Relaxed structures: LaTaN2O

In LaTaN2O, every La atom was replaced by Sc, Y or Lu. Each began in the structure of LaTaN2O, and the atoms and the lattice relaxed within its symmetry.

LaTaN2O (Fmm2), relaxed in PBEsol (our DFT code):
{"group": "Fmm2", "cell": {"a": 7.848, "b": 8.21, "c": 8.045}, "sites": [["La", "8c", 0, 0.247, 0.0017], ["N", "8b", 0.25, 0.25, 0.268], ["N", "8d", 0.1869, 0, 0.0133], ["O", "4a", 0, 0, 0.3247], ["O", "4a", 0, 0, 0.6971], ["Ta", "8d", 0.2479, 0, 0.2491]]}

LaTaN2O (Fmm2), relaxed in LDA (VASP):
{"group": "Fmm2", "cell": {"a": 7.805, "b": 8.182, "c": 7.985}, "sites": [["La", "8c", 0, 0.2475, 0.0025], ["N", "8b", 0.25, 0.25, 0.2678], ["N", "8d", 0.1854, 0, 0.0125], ["O", "4a", 0, 0, 0.3257], ["O", "4a", 0, 0, 0.6947], ["Ta", "8d", 0.2481, 0, 0.25]]}

LaTaN2O (Fmm2), relaxed in SCAN (VASP):
{"group": "Fmm2", "cell": {"a": 7.881, "b": 8.178, "c": 8.191}, "sites": [["La", "8c", 0, 0.2475, 0.0026], ["N", "8b", 0.25, 0.25, 0.2289], ["N", "8d", 0.1894, 0, 0.9823], ["O", "4a", 0, 0, 0.2977], ["O", "4a", 0, 0, 0.6764], ["Ta", "8d", 0.2468, 0, 0.7562]]}

ScTaN2O (Fmm2), unstable to distortion according to a learned potential, relaxed in PBEsol (our DFT code):
{"group": "Fmm2", "cell": {"a": 7.687, "b": 7.733, "c": 8.349}, "sites": [["N", "8b", 0.25, 0.25, 0.3048], ["N", "8c", 0, 0.1661, 0.0258], ["O", "4a", 0, 0, 0.3512], ["O", "4a", 0, 0, 0.736], ["Sc", "8d", 0.2078, 0, 0.9287], ["Ta", "8c", 0, 0.2328, 0.2401]]}

ScTaN2O (Fmm2), unstable to distortion according to a learned potential, relaxed in r2SCAN (our DFT code):
{"group": "Fmm2", "cell": {"a": 7.64, "b": 7.741, "c": 8.596}, "sites": [["N", "8b", 0.25, 0.25, 0.3045], ["N", "8c", 0, 0.168, 0.0295], ["O", "4a", 0, 0, 0.3476], ["O", "4a", 0, 0, 0.743], ["Sc", "8d", 0.2078, 0, 0.9272], ["Ta", "8c", 0, 0.2319, 0.2366]]}

ScTaN2O (Fmm2), unstable to distortion according to a learned potential, relaxed in LDA (VASP):
{"group": "Fmm2", "cell": {"a": 7.675, "b": 7.702, "c": 8.21}, "sites": [["N", "8b", 0.25, 0.25, 0.3052], ["N", "8c", 0, 0.1649, 0.0239], ["O", "4a", 0, 0, 0.353], ["O", "4a", 0, 0, 0.7325], ["Sc", "8d", 0.2091, 0, 0.9295], ["Ta", "8c", 0, 0.2337, 0.2416]]}

ScTaN2O (Fmm2), unstable to distortion according to a learned potential, relaxed in SCAN (VASP):
{"group": "Fmm2", "cell": {"a": 7.593, "b": 7.733, "c": 8.673}, "sites": [["N", "8b", 0.25, 0.25, 0.3049], ["N", "8c", 0, 0.1681, 0.0308], ["O", "4a", 0, 0, 0.3462], ["O", "4a", 0, 0, 0.7446], ["Sc", "8d", 0.209, 0, 0.9268], ["Ta", "8c", 0, 0.2319, 0.2351]]}

YTaN2O (Fmm2), unstable to distortion according to a learned potential, relaxed in PBEsol (our DFT code):
{"group": "Fmm2", "cell": {"a": 7.676, "b": 8.07, "c": 7.85}, "sites": [["N", "8b", 0.25, 0.25, 0.2777], ["N", "8d", 0.17, 0, 0.0134], ["O", "4a", 0, 0, 0.3412], ["O", "4a", 0, 0, 0.6762], ["Ta", "8d", 0.2467, 0, 0.2481], ["Y", "8c", 0, 0.2453, 0.9952]]}

YTaN2O (Fmm2), unstable to distortion according to a learned potential, relaxed in r2SCAN (our DFT code):
{"group": "Fmm2", "cell": {"a": 7.722, "b": 8.07, "c": 7.935}, "sites": [["N", "8b", 0.25, 0.25, 0.2783], ["N", "8d", 0.1725, 0, 0.0154], ["O", "4a", 0, 0, 0.34], ["O", "4a", 0, 0, 0.6795], ["Ta", "8d", 0.246, 0, 0.2461], ["Y", "8c", 0, 0.2453, 0.9935]]}

YTaN2O (Fmm2), unstable to distortion according to a learned potential, relaxed in LDA (VASP):
{"group": "Fmm2", "cell": {"a": 7.628, "b": 8.043, "c": 7.787}, "sites": [["N", "8b", 0.25, 0.25, 0.2774], ["N", "8d", 0.1685, 0, 0.0127], ["O", "4a", 0, 0, 0.3421], ["O", "4a", 0, 0, 0.6737], ["Ta", "8d", 0.2471, 0, 0.2488], ["Y", "8c", 0, 0.2462, 0.9962]]}

YTaN2O (Fmm2), unstable to distortion according to a learned potential, relaxed in SCAN (VASP):
{"group": "Fmm2", "cell": {"a": 7.717, "b": 8.016, "c": 7.998}, "sites": [["N", "8b", 0.25, 0.25, 0.2819], ["N", "8d", 0.1726, 0, 0.0176], ["O", "4a", 0, 0, 0.34], ["O", "4a", 0, 0, 0.6795], ["Ta", "8d", 0.2455, 0, 0.2434], ["Y", "8c", 0, 0.2466, 0.9903]]}

LuTaN2O (Fmm2), unstable to distortion according to a learned potential, relaxed in PBEsol (our DFT code):
{"group": "Fmm2", "cell": {"a": 7.653, "b": 7.944, "c": 7.898}, "sites": [["Lu", "8c", 0, 0.2437, 0.9845], ["N", "8b", 0.25, 0.25, 0.2901], ["N", "8d", 0.1667, 0, 0.0155], ["O", "4a", 0, 0, 0.3428], ["O", "4a", 0, 0, 0.6725], ["Ta", "8d", 0.2454, 0, 0.2452]]}

LuTaN2O (Fmm2), unstable to distortion according to a learned potential, relaxed in r2SCAN (our DFT code):
{"group": "Fmm2", "cell": {"a": 7.693, "b": 7.925, "c": 8.006}, "sites": [["Lu", "8c", 0, 0.2438, 0.0179], ["N", "8b", 0.25, 0.25, 0.2088], ["N", "8d", 0.1686, 0, 0.9819], ["O", "4a", 0, 0, 0.3247], ["O", "4a", 0, 0, 0.6579], ["Ta", "8d", 0.2447, 0, 0.7571]]}

LuTaN2O (Fmm2), unstable to distortion according to a learned potential, relaxed in LDA (VASP):
{"group": "Fmm2", "cell": {"a": 7.604, "b": 7.92, "c": 7.823}, "sites": [["Lu", "8c", 0, 0.2448, 0.9862], ["N", "8b", 0.25, 0.25, 0.29], ["N", "8d", 0.1652, 0, 0.0144], ["O", "4a", 0, 0, 0.3431], ["O", "4a", 0, 0, 0.6696], ["Ta", "8d", 0.2459, 0, 0.246]]}

LuTaN2O (Fmm2), unstable to distortion according to a learned potential, relaxed in SCAN (VASP):
{"group": "Fmm2", "cell": {"a": 7.689, "b": 7.861, "c": 8.079}, "sites": [["Lu", "8c", 0, 0.244, 0.0217], ["N", "8b", 0.25, 0.25, 0.2054], ["N", "8d", 0.1687, 0, 0.9796], ["O", "4a", 0, 0, 0.3244], ["O", "4a", 0, 0, 0.6581], ["Ta", "8d", 0.2442, 0, 0.7591]]}

YTaN2O (Fmm2), held on the lattice of LaTaN2O, relaxed in HSE06 (our DFT code):
{"group": "Fmm2", "cell": {"a": 7.875, "b": 8.198, "c": 8.131}, "sites": [["N", "8b", 0.25, 0.25, 0.2841], ["N", "8d", 0.1749, 0, 0.021], ["O", "4a", 0, 0, 0.3395], ["O", "4a", 0, 0, 0.6971], ["Ta", "8d", 0.2441, 0, 0.2435], ["Y", "8c", 0, 0.2378, 0.9761]]}

YTaN2O (Fmm2), held on the lattice of LaTaN2O, relaxed in PBEsol (our DFT code):
{"group": "Fmm2", "cell": {"a": 7.848, "b": 8.21, "c": 8.045}, "sites": [["N", "8b", 0.25, 0.25, 0.2823], ["N", "8d", 0.1722, 0, 0.0179], ["O", "4a", 0, 0, 0.3396], ["O", "4a", 0, 0, 0.6868], ["Ta", "8d", 0.2454, 0, 0.2458], ["Y", "8c", 0, 0.2408, 0.9838]]}

YTaN2O (Fmm2), held on the lattice of LaTaN2O, relaxed in r2SCAN (our DFT code):
{"group": "Fmm2", "cell": {"a": 7.898, "b": 8.221, "c": 8.149}, "sites": [["N", "8b", 0.25, 0.25, 0.2835], ["N", "8d", 0.1742, 0, 0.0209], ["O", "4a", 0, 0, 0.339], ["O", "4a", 0, 0, 0.6926], ["Ta", "8d", 0.2445, 0, 0.2435], ["Y", "8c", 0, 0.2398, 0.9794]]}

YTaN2O (Fmm2), held on the lattice of LaTaN2O, relaxed in LDA (VASP):
{"group": "Fmm2", "cell": {"a": 7.805, "b": 8.182, "c": 7.985}, "sites": [["N", "8b", 0.25, 0.25, 0.2819], ["N", "8d", 0.1708, 0, 0.0169], ["O", "4a", 0, 0, 0.34], ["O", "4a", 0, 0, 0.6824], ["Ta", "8d", 0.2459, 0, 0.2465], ["Y", "8c", 0, 0.2428, 0.9865]]}

YTaN2O (Fmm2), held on the lattice of LaTaN2O, relaxed in SCAN (VASP):
{"group": "Fmm2", "cell": {"a": 7.881, "b": 8.178, "c": 8.191}, "sites": [["N", "8b", 0.25, 0.25, 0.2145], ["N", "8d", 0.1738, 0, 0.9772], ["O", "4a", 0, 0, 0.3075], ["O", "4a", 0, 0, 0.6604], ["Ta", "8d", 0.2443, 0, 0.7583], ["Y", "8c", 0, 0.2411, 0.0231]]}
